Relaxed structures: Co3Si

In Co3Si, one Si atom in 6 was replaced by Ge, Sn or Sb. All runs used one cell of 24 atoms, in which the atoms and the lattice relaxed.

Co3Si (P63/mmc), relaxed in HISS:
{"group": "P6_3/mmc", "cell": {"a": 4.831, "c": 3.868}, "sites": [["Co", "6h", 0.1664, 0.3329, 0.75], ["Si", "2c", "1/3", "2/3", 0.25]]}

Ge substituting for Si in Co3Si (P63/mmc), 1 in 6, relaxed in r2SCAN:
{"group": "R32", "cell": {"a": 8.5, "c": 11.768}, "sites": [["Co", "9d", 0, 0.1663, 0], ["Co", "9e", 0, 0.4996, 0.5], ["Co", "18f", 0.0007, 0.1685, 0.6678], ["Co", "18f", 0.0034, 0.5017, 0.8332], ["Ge", "3b", 0, 0, 0.5], ["Si", "6c", 0, 0, 0.1668], ["Si", "9d", 0, 0.6666, 0]]}

Ge substituting for Si in Co3Si (P63/mmc), 1 in 6, relaxed in PBEsol:
{"group": "R32", "cell": {"a": 8.494, "c": 11.748}, "sites": [["Co", "9d", 0, 0.1663, 0], ["Co", "9e", 0, 0.4997, 0.5], ["Co", "18f", 0.0006, 0.1685, 0.6678], ["Co", "18f", 0.0033, 0.5016, 0.8332], ["Ge", "3b", 0, 0, 0.5], ["Si", "6c", 0, 0, 0.1668], ["Si", "9d", 0, 0.6666, 0]]}

Ge substituting for Si in Co3Si (P63/mmc), 1 in 6, relaxed in HISS:
{"group": "R32", "cell": {"a": 8.394, "c": 11.645}, "sites": [["Co", "9d", 0, 0.1663, 0], ["Co", "9e", 0, 0.4992, 0.5], ["Co", "18f", 0.0009, 0.1686, 0.6677], ["Co", "18f", 0.0038, 0.502, 0.8336], ["Ge", "3b", 0, 0, 0.5], ["Si", "6c", 0, 0, 0.1669], ["Si", "9d", 0, 0.6669, 0]]}

Ge substituting for Si in Co3Si (P63/mmc), 1 in 6, relaxed in HSE06:
{"group": "R32", "cell": {"a": 8.455, "c": 11.716}, "sites": [["Co", "9d", 0, 0.1662, 0], ["Co", "9e", 0, 0.4992, 0.5], ["Co", "18f", 0.0008, 0.1687, 0.6677], ["Co", "18f", 0.0037, 0.5019, 0.8332], ["Ge", "3b", 0, 0, 0.5], ["Si", "6c", 0, 0, 0.1671], ["Si", "9d", 0, 0.6665, 0]]}

Sn substituting for Si in Co3Si (P63/mmc), 1 in 6, spin-polarized, relaxed in r2SCAN:
{"group": "R32", "cell": {"a": 8.607, "c": 12.351}, "sites": [["Co", "9d", 0, 0.1642, 0], ["Co", "9e", 0, 0.5063, 0.5], ["Co", "18f", 0.001, 0.1689, 0.6728], ["Co", "18f", 0.0127, 0.5069, 0.8317], ["Si", "6c", 0, 0, 0.1645], ["Si", "9d", 0, 0.6648, 0], ["Sn", "3b", 0, 0, 0.5]]}

Sn substituting for Si in Co3Si (P63/mmc), 1 in 6, spin-polarized, relaxed in PBEsol:
{"group": "R32", "cell": {"a": 8.603, "c": 11.952}, "sites": [["Co", "9d", 0, 0.1641, 0], ["Co", "9e", 0, 0.5031, 0.5], ["Co", "18f", 0.0015, 0.1709, 0.6725], ["Co", "18f", 0.0109, 0.5064, 0.8314], ["Si", "6c", 0, 0, 0.1665], ["Si", "9d", 0, 0.6638, 0], ["Sn", "3b", 0, 0, 0.5]]}

Sb substituting for Si in Co3Si (P63/mmc), 1 in 6, relaxed in r2SCAN:
{"group": "R32", "cell": {"a": 8.565, "c": 11.876}, "sites": [["Co", "9d", 0, 0.1651, 0], ["Co", "9e", 0, 0.4995, 0.5], ["Co", "18f", 0.0022, 0.1725, 0.6704], ["Co", "18f", 0.0095, 0.5055, 0.8327], ["Sb", "3b", 0, 0, 0.5], ["Si", "6c", 0, 0, 0.1671], ["Si", "9d", 0, 0.6667, 0]]}

Sb substituting for Si in Co3Si (P63/mmc), 1 in 6, relaxed in PBEsol:
{"group": "R32", "cell": {"a": 8.558, "c": 11.852}, "sites": [["Co", "9d", 0, 0.1651, 0], ["Co", "9e", 0, 0.4997, 0.5], ["Co", "18f", 0.002, 0.1726, 0.6704], ["Co", "18f", 0.0092, 0.5054, 0.8326], ["Sb", "3b", 0, 0, 0.5], ["Si", "6c", 0, 0, 0.1671], ["Si", "9d", 0, 0.6667, 0]]}

Sb substituting for Si in Co3Si (P63/mmc), 1 in 6, relaxed in HISS:
{"group": "R32", "cell": {"a": 8.458, "c": 11.75}, "sites": [["Co", "9d", 0, 0.1643, 0], ["Co", "9e", 0, 0.4987, 0.5], ["Co", "18f", 0.0039, 0.1741, 0.6691], ["Co", "18f", 0.0111, 0.5069, 0.8338], ["Sb", "3b", 0, 0, 0.5], ["Si", "6c", 0, 0, 0.1685], ["Si", "9d", 0, 0.6669, 0]]}

Sb substituting for Si in Co3Si (P63/mmc), 1 in 6, relaxed in HSE06:
{"group": "R32", "cell": {"a": 8.516, "c": 11.824}, "sites": [["Co", "9d", 0, 0.1649, 0], ["Co", "9e", 0, 0.499, 0.5], ["Co", "18f", 0.0029, 0.1732, 0.6697], ["Co", "18f", 0.0103, 0.5059, 0.8331], ["Sb", "3b", 0, 0, 0.5], ["Si", "6c", 0, 0, 0.1675], ["Si", "9d", 0, 0.667, 0]]}
